Trigonal Cu3Zn2Pd from first principles

Cu3Zn2Pd was derived from CuZn (Pm-3m) by replacing 33.3% of the Zn by Pd in an ordered pattern.

PBEsol: plane-wave DFT (VASP), gave the structure
PET-MAD-S 1.6: machine-learned potential, relaxed for itself

Computing times, on virtual CPUs of a shared server
Method | k-points | One run
PBEsol (VASP) | 10×10×7 | not given
MS2 (GPAW) | 10×10×7 | 1.9 min on 8 CPUs
PET-MAD-S 1.6 | n/a | under 1 s on 1 CPU
One run is the wall time to compute the 6-atom cell from scratch, at fixed geometry with those k-points, plus any analysis of its bands, orbitals and charges, which differs between methods.

A machine-learned potential finds that this structure, once disturbed, distorts and gains at least 23 meV per atom. The plasma energy is the unscreened one, from the bands' slopes on the Fermi surface, which was sampled on a fine grid of its own, and not on the k-mesh. It is not the plasmon's energy, which is shifted by transitions between bands. Among metals that have been measured, Drude fits to optical data mostly come within 10% of such values for simple and noble metals. They are up to about 40% lower for transition metals and their compounds, and lower still for strongly correlated ones. The mean over directions is a root mean square. The product ρλ of resistivity and mean free path follows from the Fermi surface alone, which was sampled on a fine grid of its own, and not on the k-mesh. It assumes one mean free path λ for all electrons, and gives neither ρ nor λ by itself. The smaller it is, the less resistivity a thin film's or wire's surfaces add. As a guide to real films it is rough: among metals that have been measured, fits to resistivity against thickness match it for some, and are larger for most, at times tenfold. The mean over directions is a harmonic one.

data_Cu3Zn2Pd
_symmetry_space_group_name_H-M 'P-3m1'
_symmetry_Int_Tables_number 164
_cell_length_a 4.129
_cell_length_b 4.129
_cell_length_c 5.125
_cell_angle_alpha 90
_cell_angle_beta 90
_cell_angle_gamma 120
loop_
_atom_site_label
_atom_site_fract_x
_atom_site_fract_y
_atom_site_fract_z
Cu1 0.6667 0.3333 0.2917
Cu2 0 0 0
Pd1 0 0 0.5
Zn1 0.3333 0.6667 0.2043

Method | Formation energy (eV/atom) | Volume per atom (Å³) | Drude plasma energy (mean over directions), in eV | Resistivity times mean free path, ρλ (mean over directions), in 10⁻¹⁶ Ω m²
PBEsol | −0.162 | 12.61 | 7.86 | 7.79
PET-MAD-S 1.6 | −0.207 | 12.68 | n/a | n/a

It has no band gap in PBEsol. RevPBE in the program GPAW disagrees on the volume per atom, giving 13.66 Å³.

At 0 K, PBEsol finds no imaginary vibration at the zone centre, though PET-MAD-S 1.6 finds almost no stiffness against one strain.